Pd4Te3SeCl8 (Cm)

This crystal was built from PdTeI2 (P-1) by replacing 25% of the Te by Se in an ordered pattern, then replacing I by Cl.

How was it computed?
VASP relaxed the cell in r2SCAN+D3(BJ), with PBE PAW potentials (Cl, Se, Pd, Te), a 450 eV cutoff, Gaussian smearing of 0.02 eV. That geometry also served for the hybrid HSE06+D3(BJ) (VASP).

Computing times, on virtual CPUs of a shared Intel Xeon server
Method | k-points | One run
r2SCAN+D3(BJ) (VASP) | 4×4×3 | not given
r2SCAN+D3(BJ) (GPAW) | 4×4×3 | 20 min on 8 CPUs
SOGGA11-X (VASP) | 2×2×2 | not given
HSE06+D3(BJ) (VASP) | 2×2×2 | not given
One run is the wall time to compute the 16-atom cell from scratch, at fixed geometry with those k-points, plus any analysis of its bands, orbitals and charges, which differs between methods. Semilocal runs correct the energies, forces and stresses of HSE06+D3(BJ) (VASP) for a coarse k-mesh, and a single run's time leaves them out.

Spin-orbit coupling is left out of the properties listed below, though the crystal holds Te. The HSE06+D3(BJ) k-mesh is coarse, which can put its gap about 0.1 eV off.

Where are the atoms?
The crystal is monoclinic (Cm). Its primitive cell in extended XYZ format, in Å:
16
Lattice="6.6143 3.7975 -0.3102 -6.6143 3.7975 0.3102 -3.6083 0 7.5654" pbc="T T T"
Pd -3.491 2.848 3.696
Pd -3.378 6.646 3.755
Pd -0.168 1.02 3.839
Pd -0.168 4.677 3.839
Se 0.913 2.848 2.693
Te -5.674 2.848 2.337
Te 2.122 4.74 4.951
Te -4.492 4.754 5.261
Cl -1.693 2.848 5.323
Cl -1.154 6.646 4.942
Cl -2.199 1.003 2.43
Cl -2.199 4.694 2.43
Cl 1.285 2.848 6.82
Cl -5.085 2.848 7.145
Cl 1.564 4.967 0.376
Cl -5.05 4.527 0.686

What does the calculation predict?
Property | Method and value
Band gap (eV) | r2SCAN+D3(BJ) gives 0.92, HSE06+D3(BJ) gives 1.38
Formation energy (eV/atom) | r2SCAN+D3(BJ) gives −0.614
Volume per atom (Å³) | r2SCAN+D3(BJ) gives 23.22
Harmonic-mean electron mass (m_e) | r2SCAN+D3(BJ) gives 0.728

In r2SCAN+D3(BJ) the gap is indirect; the valence edge is mainly Cl p and Pd d. SOGGA11-X typically makes a semiconductor's gap 1.6 eV too wide. The hybrid SOGGA11-X in the program VASP disagrees on the band gap, giving 2.82 eV.

What is known of its stability?
At 0 K, the machine-learned potential MACE-MPA-0+D3(BJ) finds it unstable, with imaginary vibration at the zone centre (down to 69i cm⁻¹).